WMoO6 (Pmc21)

The starting structure is that of MoO3 (Pnma), with 1/2 of the Mo replaced by W in one ordered arrangement.

rev-vdW-DF2: plane-wave DFT (VASP), gave the structure
HSE06@PBE: hybrid DFT (GPAW), at the rev-vdW-DF2 geometry
r2SCAN+rVV10: meta-GGA DFT (VASP), at the rev-vdW-DF2 geometry

Computing times, on virtual CPUs of a shared server
Method | k-points | One run
rev-vdW-DF2 (VASP) | 7×7×2 | not given
r2SCAN+rVV10 (VASP) | 7×7×2 | not given
HSE06@PBE (GPAW) | 4×4×1 | 6.7 min on 4 CPUs
One run is the wall time to compute the 16-atom cell from scratch, at fixed geometry with those k-points, plus any analysis of its bands, orbitals and charges, which differs between methods.

Spin-orbit coupling is left out of the properties listed below, though the crystal holds W.

data_WMoO6
_symmetry_space_group_name_H-M 'Pmc21'
_symmetry_Int_Tables_number 26
_cell_length_a 3.74
_cell_length_b 3.842
_cell_length_c 14.176
_cell_angle_alpha 90
_cell_angle_beta 90
_cell_angle_gamma 90
loop_
_atom_site_label
_atom_site_fract_x
_atom_site_fract_y
_atom_site_fract_z
O1 0 0.2243 0.7235
O2 0.5 0.2756 0.2777
O3 0 0.2447 0.4339
O4 0.5 0.248 0.5669
O5 0 0.2694 0.0854
O6 0.5 0.2366 0.9142
Mo1 0.5 0.3061 0.3958
W1 0 0.2045 0.6028

Mo has 5 O at 1.68 to 2.10 Å; W has 5 O at 1.71 to 2.04 Å.

Band gap (eV): rev-vdW-DF2 gives 1.36, HSE06@PBE gives 2.95, r2SCAN+rVV10 gives 1.63
Formation energy (eV/atom): rev-vdW-DF2 gives −2.149
Volume per atom (Å³): rev-vdW-DF2 gives 12.73
Harmonic-mean electron mass (m_e): rev-vdW-DF2 gives 0.798, r2SCAN+rVV10 gives 0.789
Harmonic-mean hole mass (m_e): rev-vdW-DF2 gives 1.75, r2SCAN+rVV10 gives 1.71

In rev-vdW-DF2 the gap is indirect; the valence edge is mainly O p; the conduction edge is mainly Mo d and O p.